Relaxed structures: Ni8Si

One point defect at a time was put into Ni8Si: Si-on-Ni antisite (next to 10 Ni and 2 Si); Ni vacancy (next to 11 Ni and 1 Si); H interstitial. The perfect cell has 27 atoms. Its lattice was held, and the atoms relaxed.

A neutral Si-on-Ni antisite (next to 10 Ni and 2 Si) in Ni8Si (I4/mmm), 27-atom cell, spin-polarized, relaxed in r2SCAN:
{"group": "Fmm2", "cell": {"a": 10.382, "b": 10.479, "c": 10.382}, "sites": [["Ni", "4a", 0, 0, 0.3282], ["Ni", "8c", 0, 0.1646, 0.8371], ["Ni", "8c", 0, 0.1647, 0.1621], ["Ni", "8d", 0.149, 0, 0.5041], ["Ni", "8d", 0.1689, 0, 0.8362], ["Ni", "8d", 0.1689, 0, 0.164], ["Ni", "16e", 0.1615, 0.1659, 0.6657], ["Ni", "16e", 0.1656, 0.1669, 0.333], ["Ni", "16e", 0.1682, 0.1651, 0.0003], ["Si", "4a", 0, 0, 0.0011], ["Si", "4a", 0, 0, 0.6817], ["Si", "8c", 0, 0.1742, 0.4932]]}

A neutral Si-on-Ni antisite (next to 10 Ni and 2 Si) in Ni8Si (I4/mmm), 27-atom cell, spin-polarized, relaxed in PBEsol:
{"group": "Fmm2", "cell": {"a": 10.348, "b": 10.438, "c": 10.348}, "sites": [["Ni", "4a", 0, 0, 0.328], ["Ni", "8c", 0, 0.1647, 0.8366], ["Ni", "8c", 0, 0.1651, 0.1627], ["Ni", "8d", 0.1494, 0, 0.504], ["Ni", "8d", 0.1693, 0, 0.8363], ["Ni", "8d", 0.1694, 0, 0.1642], ["Ni", "16e", 0.1613, 0.1658, 0.6656], ["Ni", "16e", 0.1656, 0.1669, 0.3328], ["Ni", "16e", 0.1688, 0.1652, 0.0003], ["Si", "4a", 0, 0, 0.002], ["Si", "4a", 0, 0, 0.6827], ["Si", "8c", 0, 0.1751, 0.4926]]}

A neutral Ni vacancy (next to 11 Ni and 1 Si) in Ni8Si (I4/mmm), 27-atom cell, spin-polarized, relaxed in r2SCAN:
{"group": "Imm2", "cell": {"a": 7.341, "b": 10.479, "c": 7.341}, "sites": [["Ni", "2a", 0, 0, 0.3364], ["Ni", "4c", 0.1656, 0.5, 0.8362], ["Ni", "4c", 0.1661, 0.5, 0.1636], ["Ni", "4c", 0.168, 0.5, 0.4994], ["Ni", "4d", 0, 0.3312, 0.669], ["Ni", "4d", 0, 0.3343, 0.3322], ["Ni", "8e", 0.1621, 0.1624, 0.8332], ["Ni", "8e", 0.1648, 0.1676, 0.1651], ["Ni", "8e", 0.1666, 0.1663, 0.5], ["Si", "2a", 0, 0, 0.0032], ["Si", "4d", 0, 0.3323, 0.9992]]}

A neutral Ni vacancy (next to 11 Ni and 1 Si) in Ni8Si (I4/mmm), 27-atom cell, spin-polarized, relaxed in PBEsol:
{"group": "Imm2", "cell": {"a": 7.317, "b": 10.438, "c": 7.317}, "sites": [["Ni", "2a", 0, 0, 0.3358], ["Ni", "4c", 0.1659, 0.5, 0.8352], ["Ni", "4c", 0.1674, 0.5, 0.164], ["Ni", "4c", 0.1677, 0.5, 0.4997], ["Ni", "4d", 0, 0.3314, 0.6689], ["Ni", "4d", 0, 0.3341, 0.3323], ["Ni", "8e", 0.1627, 0.1625, 0.8329], ["Ni", "8e", 0.1655, 0.1677, 0.1655], ["Ni", "8e", 0.1666, 0.1657, 0.5005], ["Si", "2a", 0, 0, 0.0014], ["Si", "4d", 0, 0.3326, 0.9994]]}

A neutral H interstitial in Ni8Si (I4/mmm), 27-atom cell, spin-polarized, relaxed in r2SCAN:
{"group": "Imm2", "cell": {"a": 7.341, "b": 10.479, "c": 7.341}, "sites": [["H", "2a", 0, 0, 0.3368], ["Ni", "2b", 0, 0.5, 0.3324], ["Ni", "2b", 0, 0.5, 0.6686], ["Ni", "4c", 0.1644, 0, 0.8349], ["Ni", "4c", 0.1668, 0, 0.1608], ["Ni", "4c", 0.1722, 0, 0.5033], ["Ni", "4d", 0, 0.1671, 0.6692], ["Ni", "4d", 0, 0.1693, 0.3314], ["Ni", "8e", 0.1634, 0.3325, 0.8356], ["Ni", "8e", 0.1643, 0.3334, 0.1641], ["Ni", "8e", 0.1679, 0.333, 0.5], ["Si", "2b", 0, 0.5, 0.9997], ["Si", "4d", 0, 0.1669, 0.9992]]}

A neutral H interstitial in Ni8Si (I4/mmm), 27-atom cell, spin-polarized, relaxed in PBEsol:
{"group": "Imm2", "cell": {"a": 7.317, "b": 10.438, "c": 7.317}, "sites": [["H", "2a", 0, 0, 0.3352], ["Ni", "2b", 0, 0.5, 0.3323], ["Ni", "2b", 0, 0.5, 0.6683], ["Ni", "4c", 0.1649, 0, 0.8346], ["Ni", "4c", 0.1675, 0, 0.1617], ["Ni", "4c", 0.1717, 0, 0.5034], ["Ni", "4d", 0, 0.1671, 0.6691], ["Ni", "4d", 0, 0.1693, 0.3317], ["Ni", "8e", 0.164, 0.3327, 0.8351], ["Ni", "8e", 0.165, 0.3333, 0.1649], ["Ni", "8e", 0.1679, 0.3331, 0.5], ["Si", "2b", 0, 0.5, 0.9996], ["Si", "4d", 0, 0.1671, 0.9989]]}
